Crystal record: Pb2ZnSeTe2 (I4mm)

Pb2ZnSeTe2 was built from Pb2CdSeTe2 (I4mm; itself made from PbTe by substitution) by replacing Cd by Zn.

VASP relaxed the cell in r2SCAN, with PBE PAW potentials (Zn, Se, Te, Pb_d), a 450 eV cutoff, Gaussian smearing of 0.1 eV. A copy was also relaxed with PBE (GPAW) and the machine-learned potential PET-OMat-S.

Computing times, on virtual CPUs of a shared server
Method | k-points | One run
r2SCAN (VASP) | 8×8×8 | not given
PBE (GPAW) | 8×8×8 | 5 min on 8 CPUs
PET-OMat-S | n/a | under 1 s on 1 CPU
One run is the wall time to compute the 6-atom cell from scratch, at fixed geometry with those k-points, plus any analysis of its bands, orbitals and charges, which differs between methods.

A machine-learned potential finds that this structure, once disturbed, distorts and gains at least 56 meV per atom. The density of states is a broadened average over interpolated bands, and can be 20% or more from the value at the Fermi level itself. The orbitals' densities at the program's own Fermi level add up to more than the r2SCAN density of states. Two such values in three are over 10% too low, and some by half.

{"space_group": "I4mm (No. 107)", "abc_angstrom": [4.423, 4.423, 18.202], "angles": [90, 90, 90], "sites": [["Se", "2a", 0, 0, 0.0199], ["Zn", "2a", 0, 0, 0.1591], ["Te", "2a", 0, 0, 0.6678], ["Te", "2a", 0, 0, 0.3116], ["Pb", "2a", 0, 0, 0.838], ["Pb", "2a", 0, 0, 0.5034]]}

At 0 K, PET-OMat-S finds it unstable, with imaginary vibration at the zone centre (down to 94i cm⁻¹).

Method | Formation energy (eV/atom) | Volume per atom (Å³) | Density of states at E_F (states/eV per atom)
r2SCAN | −0.411 | 29.67 | 0.07
PBE | −0.317 | 30.00 | 0.09
PET-OMat-S | −0.330 | 30.07 | n/a

It has no band gap in r2SCAN.